Relaxed structures: Na4Fe3ZnAs4

The amount of Pb in Na4Fe3ZnAs4 was varied, by putting it in place of one As atom (next to 3 Fe and 1 Zn) in cells of 24 and 12 atoms. In each cell the atoms and the lattice relaxed.

Pb substituting for As (next to 3 Fe and 1 Zn) in Na4Fe3ZnAs4 (Pmm2), 12.5% Pb, spin-polarized, relaxed in PBE (VASP):
24
Lattice="7.9683 0 0 0 -8.0615 -0.0177 -3.9842 -0.0162 -7.3797" pbc="T T T"
Zn 1.992 -4.07 -7.354
Fe 1.992 -0.053 -7.375
As 1.992 -6.13 -5.866
As -1.992 -6.126 -5.827
As 1.992 -1.96 -5.75
Pb -1.992 -1.909 -5.823
Na 0.048 -4.112 -4.782
Na 3.936 -4.112 -4.782
Na 0.083 -7.993 -4.714
Na 3.901 -7.993 -4.714
Na 5.976 -6.083 -2.609
Na 1.992 -6.031 -2.624
Na 5.976 -1.999 -2.605
Na 1.992 -2.028 -2.532
As -0.024 -4.043 -1.551
As 4.008 -4.043 -1.551
As 0.023 -0.007 -1.55
As 3.961 -0.007 -1.55
Fe 1.992 -7.828 -0.111
Zn 1.992 -4.15 -0.064
Fe 4.234 -1.936 -0.099
Fe 7.719 -1.936 -0.099
Fe -0.011 -6.175 -0.039
Fe 3.995 -6.175 -0.039

Pb substituting for As (next to 3 Fe and 1 Zn) in Na4Fe3ZnAs4 (Pmm2), 25% Pb, spin-polarized, relaxed in PBE (VASP):
12
Lattice="-3.9555 0 0 0 -0.005 -7.6289 0 -8.0393 -0.0054" pbc="T T T"
As -1.978 -6.15 -6.16
Pb -1.978 -1.912 -5.833
Na 0 -4.226 -4.928
Na 0 -7.83 -4.791
Na -1.978 -6.003 -2.631
Na -1.978 -2.037 -2.614
As 0 -8.013 -1.659
As 0 -4.049 -1.562
Fe 0 -1.867 -0.168
Fe -1.978 -8.006 -0.126
Fe 0 -6.187 -0.067
Zn -1.978 -4.033 -0.017
